Relaxed structures from a DFT study of As on O's site in SrTiO3 (Pm-3m)

They can include metastable forms and reference structures, such as a clean host or a free molecule. Learned potentials proposed many of the starting structures, and made any amorphous part.

A periodic cell (AsO35Sr12Ti12, charge -1), relaxed in r2SCAN:
60
Lattice="3.9067 7.8133 3.9067 3.9067 3.9067 -7.8133 -3.9067 7.8133 -3.9067" pbc="T T T"
O 1.949 7.81 -9.753
O -0.039 9.863 -9.596
O 2.069 9.771 -7.811
Sr 0.027 11.739 -7.783
Sr 3.928 11.675 -7.774
O 1.951 13.734 -7.786
Sr 3.939 15.629 -7.777
As 3.905 5.962 -6.076
O -0.005 9.911 -6.088
O 3.93 13.712 -6.069
Ti 1.662 5.827 -5.934
O -1.9 7.844 -5.858
O 1.624 7.841 -5.86
Ti 1.884 9.695 -5.873
O 2.057 11.72 -5.867
Ti 2.009 13.664 -5.924
O 3.917 9.561 -5.762
Ti -1.943 9.766 -5.806
O 5.778 11.702 -5.806
O 0.03 13.617 -5.789
Ti 5.843 13.677 -5.83
O 1.942 15.636 -5.795
O -0.174 5.807 -5.527
Sr 3.856 11.628 -3.97
Sr 0.065 11.78 -3.993
Sr -0.015 3.899 -3.858
O 1.957 5.818 -3.873
Sr 0.028 7.765 -3.871
O 5.982 9.698 -3.907
O -1.485 9.763 -3.926
O 1.814 9.781 -3.909
O 2.13 13.65 -3.891
O 5.412 13.671 -3.922
Sr 3.843 15.7 -3.949
Sr 3.935 7.837 -3.801
O -0.011 5.863 -2.067
O 3.903 9.752 -2.11
O 0.007 13.824 -2.123
Ti -1.957 5.937 -1.977
Ti 1.973 5.866 -2.019
O 2.049 7.788 -1.97
Ti -1.668 9.817 -1.997
O -1.563 11.75 -1.989
O 5.645 11.69 -1.993
Ti 1.896 13.667 -1.993
O 1.907 3.91 -1.907
O -1.813 7.796 -1.932
Ti 2.011 9.769 -1.925
Ti 5.848 9.796 -1.927
O 1.866 11.708 -1.937
O 0 1.929 -1.643
O 0.175 9.619 -1.631
Sr -0.018 4.115 -0.196
Sr -0.056 15.472 -0.118
O 1.847 5.893 0.003
Sr 3.917 7.807 -0.027
O 2.233 9.744 0.043
O 5.662 9.793 0.022
O 1.712 13.67 0.034
Ti 1.943 5.807 1.927

A periodic cell (AsO35Sr12Ti12, charge +1), relaxed in r2SCAN:
60
Lattice="3.9067 7.8133 3.9067 3.9067 3.9067 -7.8133 -3.9067 7.8133 -3.9067" pbc="T T T"
Ti 1.941 9.726 -9.764
O 1.349 12.089 -9.749
O 1.988 9.811 -7.821
O 2.241 13.791 -7.798
Sr -0.076 11.536 -7.684
Sr 3.925 11.686 -7.737
Sr 3.967 15.691 -7.701
O 0.026 13.524 -6.03
Ti 1.962 13.671 -5.967
Ti 1.696 5.771 -5.878
O 1.973 7.732 -5.853
O -1.881 7.836 -5.858
O 3.965 9.587 -5.858
Ti 1.945 9.707 -5.858
O 0.061 9.762 -5.933
O 2.095 11.705 -5.877
As 4.037 5.758 -5.808
Ti -1.997 9.74 -5.818
O 5.725 11.731 -5.828
Ti 5.804 13.641 -5.803
O 3.928 13.831 -5.85
O 1.825 15.636 -5.792
O 3.882 17.484 -5.772
Sr 0.064 11.806 -4.084
Sr -0.005 7.784 -3.986
O 1.688 5.824 -3.878
O -2.033 5.954 -3.863
O 5.9 9.713 -3.897
O -1.607 9.839 -3.921
O 1.961 9.781 -3.916
Sr 3.845 11.691 -3.94
O 1.92 13.647 -3.912
O 5.649 13.688 -3.919
Sr 3.82 15.605 -3.899
Sr 3.939 7.918 -3.801
O -1.825 3.972 -1.969
Ti 1.935 5.901 -2.031
O 2.247 7.779 -1.96
O 3.906 9.897 -1.986
Ti -1.504 9.965 -2.017
O 5.824 11.695 -1.977
O -1.485 11.788 -1.988
Ti 1.839 13.646 -2.005
O -0.017 13.903 -2.005
O 1.848 3.923 -1.936
O -0.073 6.145 -1.911
O 0.176 9.26 -1.907
Ti 2.01 9.75 -1.923
Ti 5.858 9.751 -1.946
O 1.721 11.7 -1.91
O 3.754 13.559 -1.944
O 0.004 1.885 -1.766
Sr -0.008 4.006 -0.117
O 1.958 5.875 -0.008
Sr 3.915 7.828 -0.004
O 2.035 9.759 0.027
O 5.779 9.795 0.035
Sr 3.88 11.672 0.018
Ti 1.947 5.864 1.905
Sr 3.822 7.691 3.799

A periodic cell (AsO35Sr12Ti12, charge +3), relaxed in r2SCAN:
60
Lattice="3.9067 7.8133 3.9067 3.9067 3.9067 -7.8133 -3.9067 7.8133 -3.9067" pbc="T T T"
O 0.016 9.845 -9.647
O 2.041 9.755 -7.801
O 1.799 13.735 -7.826
Sr 0.104 11.466 -7.411
Ti 1.465 6.095 -6.145
O 3.883 13.706 -6.13
O 2.19 4.12 -6.022
O 5.796 7.765 -5.899
O 1.786 7.852 -5.896
O 5.8 11.706 -5.857
Ti -1.984 9.745 -5.773
O -0.031 9.747 -5.755
O 3.898 9.688 -5.78
Ti 5.848 9.741 -5.846
Ti 2.005 9.76 -5.826
O 2.013 11.721 -5.836
Ti 1.985 13.667 -5.845
O 1.948 15.701 -5.829
O 0.049 13.642 -5.687
As 3.523 5.318 -5.517
O -0.15 5.727 -5.446
O 2.446 5.795 -4.12
Sr 3.886 11.674 -4.009
O 5.452 13.788 -4.021
Sr 3.82 15.794 -4.023
O 1.909 2.038 -3.893
Sr 0 7.86 -3.865
O 1.956 9.771 -3.901
O 5.967 9.762 -3.922
Sr 0.011 11.708 -3.878
O 2.174 13.691 -3.907
Sr 0.026 3.854 -3.82
Sr 3.995 7.934 -3.783
O -2.027 9.707 -3.825
O 0.083 5.839 -2.18
O -0.042 13.675 -2.116
Ti -1.919 5.907 -2.006
O 2.051 7.809 -2.037
Ti 2.072 9.807 -1.966
O 3.987 9.954 -2.04
O 1.864 11.718 -1.988
Ti 1.899 13.651 -1.976
O 1.936 15.62 -2.006
O 1.962 3.899 -1.917
Ti 2.005 5.868 -1.88
O -1.751 7.796 -1.93
Ti -1.728 9.741 -1.892
O 0.067 9.768 -1.866
Ti 5.937 9.776 -1.922
O -0.046 1.934 -1.835
Sr 0.002 15.506 -0.23
Sr 0 3.957 -0.07
O 1.822 5.883 -0.035
Sr 0.039 7.781 0.007
Sr 3.932 7.821 0.003
O 2.107 9.732 -0.047
Sr 0.03 11.751 0.003
O 1.718 13.713 0.001
Ti 1.92 9.794 1.853
O 1.967 11.73 1.882

A periodic cell (AsO35Sr12Ti12, atomic moments summing to 0.6 μB), relaxed in r2SCAN:
60
Lattice="3.9067 7.8133 3.9067 3.9067 3.9067 -7.8133 -3.9067 7.8133 -3.9067" pbc="T T T"
O 1.936 7.81 -9.739
O -0.038 9.89 -9.603
O 2.059 9.773 -7.808
Sr 0.033 11.697 -7.758
Sr 3.94 11.661 -7.777
O 1.864 13.727 -7.811
Sr 3.941 15.64 -7.772
As 3.897 5.947 -6.057
O 3.924 13.698 -6.08
O -0.014 9.898 -6.017
Ti 1.598 5.816 -5.943
O 1.626 7.837 -5.87
Ti 1.894 9.682 -5.887
O 2.039 11.724 -5.867
Ti 1.997 13.66 -5.924
Ti 5.845 13.678 -5.873
O -1.909 7.843 -5.843
O 3.914 9.568 -5.767
Ti -1.963 9.764 -5.838
O 5.789 11.7 -5.812
O 0.036 13.636 -5.751
O 1.963 15.64 -5.809
O -0.179 5.829 -5.466
Sr 3.857 11.617 -3.998
Sr 0.056 11.771 -4.001
Sr 3.848 15.709 -3.968
Sr -0.017 3.882 -3.86
O 2.079 5.847 -3.917
Sr 0.02 7.794 -3.884
O 5.972 9.717 -3.902
O -1.591 9.774 -3.871
O 1.828 9.774 -3.894
O 2.152 13.66 -3.889
O 5.444 13.661 -3.893
Sr 3.938 7.863 -3.799
O 0.008 5.834 -2.112
O 3.906 9.729 -2.085
O 0.01 13.812 -2.13
Ti -1.952 5.94 -1.999
Ti 1.985 5.869 -2.032
O 2.023 7.788 -1.963
Ti -1.62 9.81 -1.978
Ti 2.027 9.776 -1.952
O -1.571 11.747 -1.966
O 5.607 11.694 -1.975
Ti 1.889 13.668 -2.005
O 1.924 3.913 -1.926
O -1.768 7.794 -1.92
Ti 5.86 9.8 -1.948
O 1.891 11.71 -1.94
O -0.003 1.941 -1.644
O 0.181 9.649 -1.596
Sr -0.017 4.118 -0.206
Sr -0.058 15.468 -0.142
O 1.84 5.876 -0.004
Sr 3.918 7.804 -0.041
O 5.685 9.782 0.037
O 1.693 13.673 0.038
O 2.235 9.747 0.055
Ti 1.944 5.804 1.911

A periodic cell (AsO35Sr12Ti12, charge +2, atomic moments summing to 0.6 μB), relaxed in r2SCAN:
60
Lattice="3.9067 7.8133 3.9067 3.9067 3.9067 -7.8133 -3.9067 7.8133 -3.9067" pbc="T T T"
Ti 1.941 9.694 -9.769
O 1.317 12.116 -9.739
O 1.993 9.824 -7.824
O 2.2 13.788 -7.824
Sr 3.928 11.668 -7.748
Sr 3.96 15.691 -7.68
Sr -0.087 11.495 -7.649
O 0.042 13.52 -6.006
Ti 1.957 13.675 -5.957
Ti 1.667 5.779 -5.895
O 1.969 7.734 -5.861
O -1.878 7.83 -5.851
O 3.967 9.573 -5.862
Ti 1.949 9.711 -5.861
O 0.055 9.762 -5.891
O 2.1 11.699 -5.878
As 4.08 5.738 -5.785
Ti -2.009 9.733 -5.824
O 5.728 11.72 -5.831
Ti 5.82 13.624 -5.84
O 3.941 13.805 -5.821
O 1.849 15.625 -5.801
O 3.885 17.493 -5.773
Sr 0.064 11.806 -4.095
Sr 0.003 7.781 -3.996
O 1.806 5.834 -3.917
O -2.047 5.96 -3.858
O 5.902 9.716 -3.9
O -1.696 9.844 -3.89
O 1.978 9.782 -3.905
Sr 3.849 11.686 -3.949
O 1.933 13.639 -3.907
O 5.765 13.667 -3.886
Sr 3.823 15.607 -3.905
Sr 3.935 7.954 -3.782
O -1.833 3.956 -1.963
Ti 1.955 5.909 -2.025
O -0.053 6.103 -1.95
O 2.239 7.771 -1.953
O 3.904 9.869 -1.968
Ti -1.471 9.981 -2.016
O 5.814 11.689 -1.971
O -1.443 11.791 -1.983
Ti 1.829 13.652 -2.003
O -0.011 13.91 -2.012
O 1.862 3.916 -1.95
O 0.179 9.245 -1.918
Ti 2.018 9.77 -1.937
Ti 5.863 9.761 -1.945
O 1.728 11.696 -1.897
O 3.765 13.565 -1.929
O 0.003 1.88 -1.8
Sr -0.003 4.012 -0.129
O 1.951 5.859 -0.015
Sr 3.922 7.827 -0.024
O 2.023 9.757 0.039
O 5.797 9.777 0.038
Sr 3.896 11.674 0.024
Ti 1.943 5.856 1.902
Sr 3.807 7.684 3.783

A periodic cell (AsO35Sr12Ti12, charge +4, atomic moments summing to 0.8 μB), relaxed in r2SCAN:
60
Lattice="3.9067 7.8133 3.9067 3.9067 3.9067 -7.8133 -3.9067 7.8133 -3.9067" pbc="T T T"
Ti 1.949 9.811 -9.767
O 1.824 11.765 -9.711
O -1.845 9.833 -7.829
O 1.847 9.755 -7.781
O 2.032 13.716 -7.817
Sr 0.019 11.62 -7.593
O 2.484 5.901 -7.55
As 3.676 5.365 -6.323
O 3.927 17.481 -5.966
O -1.894 7.79 -5.895
O 5.755 7.761 -5.859
O 3.873 9.706 -5.925
Ti 5.782 9.733 -5.868
Ti 1.917 9.81 -5.858
O 2.014 11.741 -5.868
O 2.462 4.142 -5.812
O 1.739 7.851 -5.793
Ti -1.989 9.748 -5.821
O 5.82 11.706 -5.813
Ti 1.969 13.661 -5.822
O 1.9 15.665 -5.842
Ti 1.529 6.074 -5.654
O -0.018 9.868 -5.726
O 3.95 13.729 -5.675
Sr 3.905 11.652 -4.005
O -1.868 5.855 -3.939
O 1.676 5.912 -3.873
O -2.056 9.762 -3.867
O 2.066 9.794 -3.885
O 5.812 9.79 -3.91
Sr -0.028 11.75 -3.919
O 1.796 13.671 -3.948
Sr 3.854 15.694 -3.937
Sr -0.031 3.874 -3.809
Sr -0.108 7.911 -3.813
Sr 3.956 7.868 -3.84
O 3.809 13.467 -2.261
O 3.896 5.83 -2.08
O 0.072 9.724 -2.003
Ti 2.096 9.785 -2.001
O -0.043 13.563 -1.992
Ti 1.887 13.579 -2.01
O -1.864 3.891 -1.899
O 1.87 3.951 -1.944
Ti 1.968 5.894 -1.906
O 2.091 7.868 -1.936
Ti 5.936 9.707 -1.935
Ti -1.69 9.82 -1.871
O 3.987 9.978 -1.888
O 1.876 11.703 -1.927
O -0.033 6.012 -1.847
Sr 0.054 15.269 -0.382
Sr 0.02 4.099 -0.118
O 1.98 5.89 0.001
Sr 0.04 7.815 0.038
Sr 3.916 7.805 -0.027
O 1.902 9.779 0.04
Sr 0.066 11.713 0.051
O 3.923 9.676 1.858
Ti 1.983 9.773 1.869

A periodic cell (AsO35Sr12Ti12, charge +4, atomic moments summing to 0.7 μB), relaxed in r2SCAN:
60
Lattice="3.9067 7.8133 3.9067 3.9067 3.9067 -7.8133 -3.9067 7.8133 -3.9067" pbc="T T T"
O 1.849 11.781 -9.72
O 1.991 15.51 -9.691
Sr 0.003 7.857 -7.819
O -1.789 9.759 -7.776
O 1.854 9.78 -7.794
Sr 0.017 11.658 -7.734
Sr 3.997 11.658 -7.721
O 2.251 13.629 -7.737
Sr 3.96 15.664 -7.722
O 2.543 5.862 -7.614
As 3.976 6.264 -6.572
O 3.91 9.675 -5.969
O 0.049 13.635 -5.991
Ti 1.921 9.708 -5.854
Ti 5.805 9.712 -5.867
Ti -2 9.77 -5.944
O 3.908 17.575 -5.941
O 1.98 3.924 -5.848
O 1.875 7.747 -5.821
O -1.986 7.806 -5.797
O 2.007 11.698 -5.805
O 5.853 11.686 -5.797
Ti 2.032 13.63 -5.751
O 1.975 15.616 -5.824
Ti 1.64 5.769 -5.731
O -0.033 9.772 -5.637
O 3.98 13.67 -5.535
O 1.912 5.833 -3.924
O -1.925 5.859 -3.912
Sr -0.018 7.786 -3.926
O 2.162 9.744 -3.885
O 5.764 9.729 -3.884
Sr 3.905 11.635 -3.941
Sr -0.006 11.731 -3.934
O 1.785 13.662 -3.876
Sr 3.961 7.864 -3.817
O -2.456 9.758 -3.724
O 0.117 9.655 -2.196
O 3.815 13.616 -2.115
Ti -1.984 5.946 -2.003
Ti 2.069 5.923 -1.966
O -0.006 6.06 -2.001
Ti 5.889 9.728 -1.959
Ti 2.084 9.781 -1.998
Ti 1.835 13.646 -1.963
O -1.926 3.916 -1.941
O 1.928 3.908 -1.928
O 2.093 7.813 -1.932
O 1.944 11.691 -1.911
O -0.043 13.592 -1.879
O 3.954 9.787 -1.774
Ti -1.575 9.701 -1.733
Sr -0.017 4.39 -0.395
Sr -0.054 15.38 -0.126
O 2.03 5.859 -0.009
Sr 3.919 7.79 0
O 1.77 9.745 0.038
Sr 3.856 11.701 0.028
O 3.901 9.762 1.744
Ti 1.988 9.768 1.867

A periodic cell (AsO35Sr12Ti12, charge +3), relaxed in r2SCAN:
60
Lattice="3.9067 7.8133 3.9067 3.9067 3.9067 -7.8133 -3.9067 7.8133 -3.9067" pbc="T T T"
O 1.683 11.814 -9.713
Sr 0.01 7.864 -7.824
O 1.898 9.709 -7.81
O -1.876 9.814 -7.808
Sr -0.003 11.7 -7.762
O 1.991 13.771 -7.841
Sr 3.918 15.672 -7.781
O 2.35 6.039 -7.565
As 3.452 6.674 -6.239
O 3.922 9.702 -5.928
Ti -1.954 9.785 -5.856
Ti 1.969 9.82 -5.925
O 2.011 11.715 -5.945
O 3.884 17.531 -5.916
O 0.046 9.706 -5.787
Ti 5.834 9.721 -5.843
Ti 1.982 13.69 -5.846
O 1.9 15.621 -5.782
Ti 1.546 5.559 -5.652
O 2.043 7.705 -5.66
O 5.8 11.788 -5.719
O 3.917 13.747 -5.672
Sr -0.012 11.738 -3.968
Sr 3.862 11.668 -4
O 1.742 13.596 -3.952
O 1.672 5.673 -3.859
O -1.926 5.949 -3.938
Sr -0.018 7.834 -3.927
O -2.043 9.739 -3.876
O 5.8 9.711 -3.896
O 2.03 9.864 -3.9
Sr 3.997 7.969 -3.693
O 3.745 13.65 -2.238
O 3.902 5.848 -2.121
O 2.068 7.838 -2.051
O -1.92 3.958 -2.015
Ti -1.979 5.958 -2.026
Ti 2.046 5.978 -1.96
O 0.034 9.578 -2.017
Ti -1.739 9.785 -1.955
Ti 2.009 9.836 -2.025
O -1.72 11.744 -1.978
O 5.875 11.66 -2.021
Ti 1.82 13.714 -2.001
O 1.953 15.639 -2.018
O 2.019 3.907 -1.933
O -0.062 6.128 -1.947
Ti 5.908 9.716 -1.911
O 3.896 9.834 -1.867
O 1.819 11.717 -1.867
O -0.047 13.813 -1.916
Sr 0.101 4.238 -0.521
O 1.995 5.956 -0.035
Sr 0.031 7.827 0.012
Sr 3.907 7.839 0.027
O 1.862 9.713 0.036
Sr 3.761 11.611 0.035
Ti 1.96 9.771 1.878
O 3.909 9.793 1.868
Sr 3.89 7.772 3.837

A periodic cell (AsO35Sr12Ti12, charge +1), relaxed in r2SCAN:
60
Lattice="3.9067 7.8133 3.9067 3.9067 3.9067 -7.8133 -3.9067 7.8133 -3.9067" pbc="T T T"
O -0.015 9.929 -9.62
O 2.065 9.763 -7.83
O 1.979 13.672 -7.797
Sr 3.946 15.603 -7.759
Sr 0.108 11.602 -7.629
Ti 1.513 5.803 -6.052
O 3.923 13.639 -6.079
O 1.641 7.809 -5.965
O -1.942 7.827 -5.85
Ti 1.96 9.645 -5.862
O 2.024 11.692 -5.852
O 5.833 11.677 -5.862
O 5.832 15.608 -5.862
As 3.789 5.862 -5.777
O 3.934 9.565 -5.807
Ti 5.895 9.677 -5.818
Ti -1.955 9.751 -5.778
O -0.027 9.832 -5.84
Ti 2.032 13.64 -5.806
O 2.023 15.624 -5.832
O 0.063 13.637 -5.716
O -0.156 5.862 -5.319
O 2.584 5.843 -4.29
Sr 3.866 11.551 -4.021
O 5.424 13.639 -3.972
Sr 3.861 15.745 -3.986
Sr 0.043 7.873 -3.871
O 1.959 9.726 -3.929
O 5.987 9.723 -3.921
Sr 0.081 11.685 -3.899
O 2.213 13.655 -3.874
O -1.96 9.789 -3.835
Sr 4.035 7.879 -3.727
O 0.07 5.779 -2.203
O 0.03 13.744 -2.152
O 1.997 7.736 -2.055
O 1.96 3.913 -2.023
Ti -1.899 5.904 -2.005
O -1.702 7.77 -1.952
O 3.933 9.663 -2.008
O -1.652 11.732 -1.952
O 1.979 11.698 -1.969
O 5.527 11.682 -2.042
Ti 2.021 5.843 -1.866
O 0.153 9.706 -1.885
Ti -1.693 9.752 -1.851
Ti 2.06 9.75 -1.941
Ti 5.903 9.813 -1.89
Ti 1.918 13.653 -1.934
O -0.04 1.942 -1.788
Sr -0.013 4 -0.129
O 1.841 5.84 -0.051
Sr -0.024 15.512 -0.103
Sr 0.044 7.762 0.04
Sr 3.957 7.82 0.021
O 2.104 9.702 -0.016
O 5.771 9.764 0.028
O 1.653 13.65 0.027
Sr 3.896 11.623 0.054
Ti 1.929 9.736 1.928

A periodic cell (AsO77Sr26Ti26, charge -1), relaxed in r2SCAN:
130
Lattice="11.72 3.9067 0 0 11.72 -3.9067 3.9067 0 11.72" pbc="T T T"
O 3.938 9.658 -2.095
O 7.818 13.58 -2.119
O 1.903 7.826 -1.965
Ti 1.977 9.838 -1.967
Ti 5.857 9.792 -1.977
Ti 9.758 9.82 -1.997
O 2.203 11.689 -1.97
O 5.874 11.692 -1.983
Ti 9.766 13.734 -1.971
O 9.817 11.736 -1.939
O 7.825 9.78 -1.845
O 11.726 13.817 -1.849
Sr 11.716 7.995 -0.185
Sr 7.75 3.858 -0.067
Sr 3.967 3.99 -0.087
Sr 7.752 7.896 -0.073
O 2.427 1.951 -0.041
O 5.717 1.961 -0.015
O 1.822 5.9 -0.009
O 6.002 5.856 -0.006
O 9.304 5.879 -0.04
Sr 3.901 7.85 -0.049
O 2.079 9.754 -0.011
O 5.746 9.78 -0.01
O 9.872 9.786 -0.011
Sr 3.933 11.707 0.036
Sr 7.842 11.743 -0.025
Sr 11.72 11.766 -0.027
O 9.646 13.695 -0.009
Ti 9.452 5.873 1.849
As 11.72 5.913 1.8
O 3.899 6.062 1.8
O 7.792 9.963 1.83
O 11.732 13.759 1.805
Ti 2.259 1.991 1.865
Ti 5.921 1.964 1.94
O 2.318 3.948 1.908
O 5.795 3.909 1.941
O 9.512 3.879 1.9
Ti 1.955 5.822 1.92
Ti 5.792 5.872 1.913
O 5.953 7.852 1.937
O 9.418 7.856 1.929
Ti 1.948 9.74 1.947
Ti 9.745 9.719 1.928
Ti 5.872 9.764 1.941
O 9.894 11.722 1.941
O 1.825 7.811 1.979
O 11.72 9.552 2.048
O 2.017 11.724 1.954
O 5.757 11.738 1.971
Ti 9.771 13.642 1.962
O 3.895 9.698 2.064
O 7.844 13.599 2.141
O 4.085 1.871 2.272
O 7.629 5.816 2.283
O 6.111 1.954 3.937
Sr 3.942 3.898 3.934
Sr 7.812 3.898 3.94
O 2.068 5.822 3.903
O 5.605 5.879 3.934
O 9.727 5.853 3.948
Sr 3.883 7.816 3.887
Sr 7.779 7.82 3.926
O 5.98 9.774 3.898
O 9.668 9.768 3.893
Sr 3.904 11.719 3.889
Sr 7.809 11.697 3.899
Sr 11.717 11.694 3.892
O 9.981 13.656 3.894
O 13.539 13.691 3.899
O 2.009 1.988 3.959
Sr 11.724 3.897 3.969
Sr 11.73 7.846 4.012
O 3.91 9.798 5.711
O 11.716 9.82 5.74
O 3.95 2.04 5.786
Ti 9.755 5.846 5.792
Ti 5.857 5.858 5.821
O 7.769 5.927 5.765
Ti 13.699 5.852 5.806
Ti 5.855 9.756 5.838
Ti 9.779 9.757 5.843
Ti 13.696 9.76 5.847
O 13.715 11.717 5.819
Ti 9.738 13.671 5.824
Ti 13.647 13.661 5.838
Ti 5.867 1.937 5.859
O 5.927 3.914 5.868
O 9.709 3.909 5.885
O 11.722 5.815 5.948
O 5.802 7.819 5.859
O 9.817 7.823 5.864
O 13.615 7.825 5.916
O 5.885 11.723 5.869
O 9.735 11.719 5.859
O 3.882 5.81 6.038
O 7.815 9.726 5.956
O 11.729 13.64 5.997
Sr 3.901 11.577 7.673
O 5.725 1.961 7.841
Sr 3.919 3.894 7.797
Sr 7.809 3.921 7.785
Sr 11.724 3.907 7.776
O 13.85 5.843 7.838
O 5.971 5.87 7.816
O 9.594 5.882 7.802
Sr 3.911 7.807 7.801
Sr 7.815 7.806 7.783
Sr 11.731 7.814 7.786
O 5.748 9.756 7.798
O 9.892 9.761 7.798
O 13.517 9.813 7.809
Sr 7.877 11.658 7.773
Sr 11.722 11.71 7.785
O 13.813 13.629 7.795
O 7.849 1.972 9.514
O 11.707 5.852 9.515
O 3.899 5.853 9.62
O 9.779 3.908 9.745
Ti 5.876 5.918 9.717
Ti 9.794 5.889 9.691
Ti 13.661 5.871 9.74
O 13.682 7.817 9.749
Ti 5.877 1.968 9.771
O 5.866 3.912 9.783
O 13.661 3.903 9.796
O 9.819 7.81 9.764
O 7.81 5.894 9.88
O 3.917 1.949 10.022

A periodic cell (AsO77Sr26Ti26, charge +1), relaxed in r2SCAN:
130
Lattice="11.72 3.9067 0 0 11.72 -3.9067 3.9067 0 11.72" pbc="T T T"
O 2.09 7.881 -1.965
O 7.805 9.563 -1.957
Ti 1.927 9.696 -1.958
Ti 5.848 9.825 -1.962
Ti 9.722 9.775 -1.969
O 3.851 10.055 -1.95
O 6.162 11.68 -1.964
Ti 9.752 13.664 -1.955
O 7.791 13.813 -1.976
O 5.67 7.836 -1.944
O 11.704 9.926 -1.93
O 9.585 11.712 -1.926
O 11.693 13.547 -1.942
Sr 3.973 4.003 -0.167
Sr 7.757 3.884 -0.065
Sr 11.689 7.909 -0.134
O 2.306 2.045 -0.028
O 1.96 5.889 -0.015
O 5.809 5.863 -0.013
O 9.493 5.855 -0.044
Sr 3.899 7.836 -0.015
Sr 7.749 7.82 -0.041
O 9.757 9.724 0.009
O 5.841 9.778 0.007
O 1.934 9.853 -0.025
Sr 7.813 11.706 0.031
Sr 11.678 11.706 0.001
O 9.736 13.659 0.007
Sr 3.93 11.694 0.097
Ti 2.397 2.16 1.907
O 9.749 3.864 1.93
O 2.427 3.988 1.931
Ti 5.737 5.85 1.936
Ti 9.479 5.79 1.917
Ti 1.939 5.91 1.938
O 1.802 7.831 1.926
O 11.749 9.569 1.937
O 2.01 11.73 1.948
O 9.878 11.675 1.946
O 1.321 0.39 1.953
O 4.067 1.422 1.984
Ti 5.909 1.952 1.956
O 5.579 3.88 1.964
O 7.647 5.65 1.955
As 11.834 5.787 1.978
O 3.886 6.141 1.968
O 9.719 7.715 1.972
O 5.987 7.819 1.954
O 3.9 9.666 1.959
Ti 5.856 9.733 1.957
Ti 9.758 9.727 1.951
Ti 1.935 9.775 1.963
O 7.835 9.807 1.961
O 5.801 11.71 1.983
O 7.823 13.578 2.005
Ti 9.746 13.642 1.982
O 11.716 13.741 1.952
O 5.881 1.952 3.93
O 2.27 2.058 3.939
Sr 7.771 3.86 3.946
O 9.483 5.814 3.943
O 5.828 5.887 3.93
Sr 3.894 7.842 3.935
Sr 7.779 7.816 3.926
O 5.86 9.765 3.915
O 9.779 9.755 3.902
O 13.649 9.762 3.901
Sr 3.882 11.738 3.909
Sr 7.798 11.708 3.908
Sr 11.698 11.73 3.914
O 9.824 13.638 3.894
O 13.657 13.679 3.89
Sr 11.639 3.762 4.039
Sr 3.967 3.987 4.04
Sr 11.72 7.925 4.033
O 11.72 5.803 5.718
Ti 9.743 5.855 5.801
Ti 13.685 5.869 5.801
O 9.825 7.816 5.838
O 3.895 9.835 5.823
O 13.728 11.725 5.826
Ti 9.739 13.688 5.844
Ti 13.627 13.668 5.841
Ti 5.842 1.935 5.893
O 5.932 3.917 5.882
O 9.689 3.894 5.89
O 3.884 5.809 5.874
Ti 5.873 5.87 5.87
O 5.779 7.841 5.9
O 13.602 7.833 5.906
O 7.797 9.703 5.856
Ti 5.843 9.761 5.851
Ti 9.753 9.771 5.86
O 11.704 9.839 5.873
Ti 13.679 9.782 5.864
O 5.926 11.741 5.862
O 9.687 11.719 5.857
O 11.718 13.601 5.861
O 3.941 2.017 5.964
O 7.768 5.949 5.962
Sr 7.843 11.695 7.729
Sr 15.542 15.496 7.677
O 5.846 1.968 7.847
Sr 3.886 3.899 7.804
Sr 7.814 3.911 7.786
Sr 11.707 3.937 7.798
O 13.666 5.848 7.816
O 5.776 5.901 7.826
O 9.779 5.889 7.787
Sr 3.874 7.795 7.796
Sr 7.827 7.812 7.792
Sr 11.717 7.819 7.789
O 9.736 9.757 7.813
O 13.662 9.817 7.819
O 5.824 9.875 7.837
Sr 11.719 11.725 7.784
O 13.675 13.632 7.801
O 7.843 2.052 9.642
O 5.742 3.937 9.749
O 9.848 3.921 9.731
Ti 5.841 5.826 9.733
O 7.781 5.779 9.695
Ti 9.763 5.913 9.702
O 11.676 6.006 9.689
O 13.807 7.817 9.734
Ti 5.863 1.934 9.785
O 13.577 3.906 9.756
Ti 13.642 5.877 9.761
O 3.913 1.875 9.909
O 9.743 1.972 11.707
